Relaxed structures: NiSe

One point defect at a time was put into NiSe: Se-on-Ni antisite; Se vacancy. The perfect cell has 30 atoms. Its lattice was held, and the atoms relaxed.

NiSe (R3m), relaxed in PBEsol (VASP):
{"group": "R3m", "cell": {"a": 9.836, "c": 3.292}, "sites": [["Ni", "9b", 0.0856, 0.1713, 0.9064], ["Se", "9b", 0.22, 0.4399, 0.0563]]}

A neutral Se-on-Ni antisite in NiSe (R3m), 30-atom cell, relaxed in PBEsol (VASP):
30
Lattice="0 5.679 5.486 -4.9182 -2.8395 5.486 4.9182 -2.8395 5.486" pbc="T T T"
Ni 1.247 -0.755 2.984
Ni -1.286 -0.743 2.954
Ni -0.03 1.458 2.984
Se -0.042 -1.945 4.539
Se -1.705 0.936 4.539
Se 1.529 0.883 4.642
Ni 1.258 -0.754 6.225
Ni -0.023 1.467 6.225
Ni -1.255 -0.725 6.286
Se -3.225 -1.862 6.822
Se 3.25 -1.881 6.757
Se -0.004 3.755 6.757
Se 0.177 -2.039 7.741
Se -1.677 1.173 7.741
Se 1.67 0.964 7.83
Se -1.11 -0.641 9.501
Ni 1.269 -0.744 9.57
Ni -0.01 1.471 9.57
Ni 0.015 -4.237 10.683
Ni -3.662 2.131 10.683
Ni 3.644 2.104 10.661
Se 1.673 0.966 11.143
Se 0.06 -2.012 11.295
Se -1.712 1.058 11.295
Ni -1.282 -0.74 12.901
Ni 1.23 -0.699 12.859
Ni 0.009 1.415 12.859
Se 0.004 -1.936 14.483
Se -1.674 0.972 14.483
Se 1.662 0.959 14.47

A neutral Se vacancy in NiSe (R3m), 30-atom cell, relaxed in PBEsol (VASP):
29
Lattice="0 5.679 5.486 -4.9182 -2.8395 5.486 4.9182 -2.8395 5.486" pbc="T T T"
Ni 1.218 -0.807 3.039
Ni -1.269 -0.732 2.974
Ni -0.09 1.459 3.039
Se 1.671 0.965 4.453
Se -0.05 -1.963 4.601
Se -1.725 0.938 4.601
Ni -1.178 -0.68 6.227
Ni 1.318 -0.729 6.22
Ni 0.028 1.506 6.22
Se 3.331 -1.824 6.772
Se 0.086 3.797 6.772
Se -0.035 -1.914 7.833
Se -1.675 0.927 7.833
Se 1.67 0.964 7.807
Ni -1.272 -0.734 9.583
Ni 1.24 -0.713 9.551
Ni 0.003 1.431 9.551
Ni -0.003 -4.214 10.664
Ni -3.651 2.104 10.664
Ni 3.673 2.121 10.71
Se 0.057 -1.958 11.164
Se -1.667 1.028 11.164
Se 1.663 0.96 11.198
Ni -1.264 -0.73 12.79
Ni 1.267 -0.722 12.929
Ni 0.008 1.458 12.929
Se -0.076 -1.932 14.426
Se -1.711 0.9 14.426
Se 1.677 0.968 14.577
